Relaxed structures: NaLaHf2O6

In NaLaHf2O6, a fraction x of the Hf atoms was replaced by Sn. Every composition used one cell of 10 atoms with 2 of these sites, and the atoms and the lattice relaxed.

NaLaHfSnO6 (I-4), unstable to distortion according to a learned potential, relaxed in PBEsol (VASP):
{"group": "I-4", "cell": {"a": 5.631, "c": 8.181}, "sites": [["Hf", "2d", 0, 0.5, 0.75], ["La", "2a", 0, 0, 0], ["Na", "2b", 0, 0, 0.5], ["O", "4f", 0, 0.5, 0.5002], ["O", "8g", 0.1854, 0.1857, 0.7623], ["Sn", "2c", 0, 0.5, 0.25]]}
